Relaxed structures: In5PAsSb3

One point defect at a time was put into In5PAsSb3: In vacancy (site 3 of 5); In vacancy (site 4 of 5); Sb vacancy (site 1 of 3). The perfect cell has 30 atoms. Its lattice was held, and the atoms relaxed.

In5PAsSb3 (Imm2), relaxed in r2SCAN:
{"group": "Imm2", "cell": {"a": 4.485, "b": 4.485, "c": 31.644}, "sites": [["As", "2b", 0, 0.5, 0.452], ["In", "2a", 0, 0, 0.192], ["In", "2a", 0, 0, 0.4055], ["In", "2a", 0, 0, 0.6051], ["In", "2a", 0, 0, 0.7987], ["In", "2a", 0, 0, 0.9987], ["P", "2b", 0, 0.5, 0.6486], ["Sb", "2b", 0, 0.5, 0.0519], ["Sb", "2b", 0, 0.5, 0.2454], ["Sb", "2b", 0, 0.5, 0.852]]}

In5PAsSb3 (Imm2), relaxed in PBEsol:
{"group": "Imm2", "cell": {"a": 4.464, "b": 4.464, "c": 31.445}, "sites": [["As", "2a", 0, 0, 0.4521], ["In", "2b", 0, 0.5, 0.1919], ["In", "2b", 0, 0.5, 0.4055], ["In", "2b", 0, 0.5, 0.6053], ["In", "2b", 0, 0.5, 0.7986], ["In", "2b", 0, 0.5, 0.9987], ["P", "2a", 0, 0, 0.6486], ["Sb", "2a", 0, 0, 0.052], ["Sb", "2a", 0, 0, 0.2453], ["Sb", "2a", 0, 0, 0.852]]}

A neutral In vacancy (site 3 of 5) in In5PAsSb3 (Imm2), 30-atom cell, relaxed in r2SCAN:
29
Lattice="4.485 4.4848 0 4.485 -8.9697 0 2.2425 2.2424 -15.8219" pbc="T T T"
Sb 4.494 -2.254 -14.18
Sb 8.97 -2.242 -14.178
Sb 4.476 2.254 -14.18
In 8.96 -4.475 -12.454
In 4.485 0 -12.464
In 8.981 -0.01 -12.454
P 6.744 0.006 -11.077
P 6.711 4.478 -11.077
P 6.728 -4.485 -11.04
In 6.647 -2.222 -9.649
In 2.323 2.222 -9.649
In 6.728 2.242 -9.64
Sb 8.97 -2.242 -8.002
Sb 4.444 -1.823 -7.86
Sb 4.526 1.823 -7.86
In 4.343 -4.339 -6.37
In 4.627 4.339 -6.37
Sb 2.66 -0.042 -4.882
Sb 6.31 0.042 -4.882
Sb 6.728 -4.485 -4.729
In 2.243 -2.242 -3.102
In 6.707 -2.156 -3.087
In 2.263 2.156 -3.087
As 4.485 -6.727 -1.597
As 4.477 -2.26 -1.562
As 4.493 2.26 -1.562
In 4.496 -4.497 -0.076
In 8.96 -4.473 -0.076
In 4.485 0 -0.076

A neutral In vacancy (site 3 of 5) in In5PAsSb3 (Imm2), 30-atom cell, relaxed in PBEsol:
29
Lattice="4.464 4.4638 0 4.464 -8.9277 0 2.232 2.2319 -15.7225" pbc="T T T"
Sb 4.476 -2.247 -14.089
Sb 8.928 -2.232 -14.085
Sb 4.452 2.247 -14.089
In 8.914 -4.452 -12.354
In 4.464 0 -12.369
In 8.942 -0.012 -12.354
P 6.712 0.016 -10.978
P 6.68 4.448 -10.978
P 6.696 -4.464 -10.935
In 6.597 -2.203 -9.555
In 2.331 2.203 -9.555
In 6.696 2.232 -9.522
Sb 8.928 -2.232 -7.93
Sb 4.423 -1.729 -7.723
Sb 4.505 1.729 -7.723
In 4.314 -4.307 -6.327
In 4.614 4.307 -6.327
Sb 2.734 -0.045 -4.95
Sb 6.194 0.045 -4.95
Sb 6.696 -4.464 -4.715
In 2.232 -2.232 -3.149
In 6.667 -2.118 -3.105
In 2.261 2.118 -3.105
As 4.464 -6.696 -1.621
As 4.445 -2.249 -1.583
As 4.483 2.249 -1.583
In 4.478 -4.478 -0.09
In 8.914 -4.449 -0.09
In 4.464 0 -0.087

A neutral In vacancy (site 4 of 5) in In5PAsSb3 (Imm2), 30-atom cell, relaxed in r2SCAN:
29
Lattice="4.485 4.4848 0 4.485 -8.9697 0 2.2425 2.2424 -15.8219" pbc="T T T"
In 6.768 -2.226 -15.801
In 6.688 2.226 -15.801
Sb 4.485 -2.242 -14.154
Sb 9.007 -2.247 -14.094
Sb 4.449 2.247 -14.094
In 4.341 -0.031 -12.392
In 9.114 0.031 -12.392
In 4.485 4.485 -12.324
P 6.728 0 -11.158
P 6.784 -4.51 -10.923
P 6.671 4.51 -10.923
In 6.775 -2.222 -9.849
In 6.68 2.222 -9.849
Sb 5.165 -6.756 -8.246
Sb 3.805 2.271 -8.246
Sb 4.485 -2.242 -8.041
In 4.485 4.485 -6.519
In 4.595 -4.603 -6.444
In 4.375 0.118 -6.444
Sb 6.728 0 -4.829
Sb 6.788 -4.414 -4.692
Sb 2.182 -0.071 -4.692
In 2.249 -2.313 -2.989
In 6.721 -2.172 -2.989
In 2.243 2.242 -3.045
As 4.498 -6.693 -1.514
As 4.485 -2.242 -1.499
As 4.473 2.208 -1.514
In 4.485 4.485 -0.033

A neutral In vacancy (site 4 of 5) in In5PAsSb3 (Imm2), 30-atom cell, relaxed in PBEsol:
29
Lattice="4.464 4.4638 0 4.464 -8.9277 0 2.232 2.2319 -15.7225" pbc="T T T"
In 6.731 -2.217 -15.692
In 6.662 2.217 -15.692
Sb 4.464 -2.232 -14.033
Sb 8.958 -2.242 -13.981
Sb 4.434 2.242 -13.981
In 4.317 -0.026 -12.274
In 9.075 0.026 -12.274
In 4.464 4.464 -12.2
P 6.696 0 -11.072
P 6.751 -4.529 -10.789
P 6.641 4.529 -10.789
In 6.781 -2.213 -9.742
In 6.611 2.213 -9.742
Sb 9.586 -2.258 -8.286
Sb 3.806 2.258 -8.286
Sb 4.464 -2.232 -7.993
In 4.464 4.464 -6.551
In 4.564 -4.606 -6.439
In 4.364 0.142 -6.439
Sb 6.696 0 -4.815
Sb 6.764 -4.402 -4.705
Sb 2.164 -0.061 -4.705
In 2.24 -2.292 -2.987
In 6.688 -2.171 -2.987
In 2.232 2.232 -3.039
As 4.474 -6.665 -1.506
As 4.464 -2.232 -1.492
As 4.454 2.201 -1.506
In 4.464 4.464 -0.016

A neutral Sb vacancy (site 1 of 3) in In5PAsSb3 (Imm2), 30-atom cell, relaxed in r2SCAN:
29
Lattice="4.485 4.4848 0 4.485 -8.9697 0 2.2425 2.2424 -15.8219" pbc="T T T"
Sb 4.555 -2.248 -14.217
Sb 9.027 -2.239 -14.208
Sb 4.474 2.255 -14.168
In 8.988 -4.454 -12.458
In 4.458 -0.008 -12.475
In 8.962 0.008 -12.498
P 6.71 -4.41 -11.099
P 6.721 0.013 -11.108
P 6.717 4.482 -11.044
In 6.755 -6.639 -9.724
In 6.637 -2.181 -9.647
In 6.738 2.191 -9.642
Sb 8.975 -2.164 -8.057
Sb 4.45 2.121 -7.947
Sb 4.406 -1.979 -7.849
In 4.773 4.495 -6.462
In 4.469 -4.38 -6.387
In 3.509 0.197 -5.936
Sb 6.451 0.011 -4.874
Sb 6.885 -4.527 -4.789
In 2.441 1.969 -3.326
In 6.803 -2.236 -3.11
In 2.31 -2.645 -2.794
As 4.631 -6.771 -1.726
As 4.593 -2.251 -1.533
As 4.506 2.228 -1.544
In 4.522 -8.918 -0.121
In 4.574 -4.575 -0.118
In 4.503 -0.005 -0.009

A neutral Sb vacancy (site 1 of 3) in In5PAsSb3 (Imm2), 30-atom cell, relaxed in PBEsol:
29
Lattice="4.464 4.4638 0 4.464 -8.9277 0 2.232 2.2319 -15.7225" pbc="T T T"
Sb 4.541 -2.24 -14.129
Sb 8.986 -2.231 -14.12
Sb 4.454 2.243 -14.079
In 8.951 -4.434 -12.372
In 4.446 -0.01 -12.388
In 8.931 0.005 -12.412
P 6.689 -4.396 -11.016
P 6.702 0.017 -11.03
P 6.693 4.459 -10.965
In 6.764 -6.616 -9.646
In 6.615 -2.172 -9.584
In 6.74 2.186 -9.567
Sb 8.951 -2.161 -8.007
Sb 4.461 2.026 -7.857
Sb 4.409 -1.904 -7.765
In 4.437 -4.342 -6.374
In 4.71 4.443 -6.44
In 3.397 0.196 -5.797
Sb 6.38 0.007 -4.91
Sb 6.83 -4.497 -4.769
In 2.417 1.984 -3.297
In 6.77 -2.195 -3.11
In 2.301 -2.633 -2.831
As 4.606 -6.739 -1.725
As 4.489 2.214 -1.551
As 4.57 -2.238 -1.542
In 4.499 -8.881 -0.128
In 4.554 -4.547 -0.131
In 4.485 -0.007 -0.018
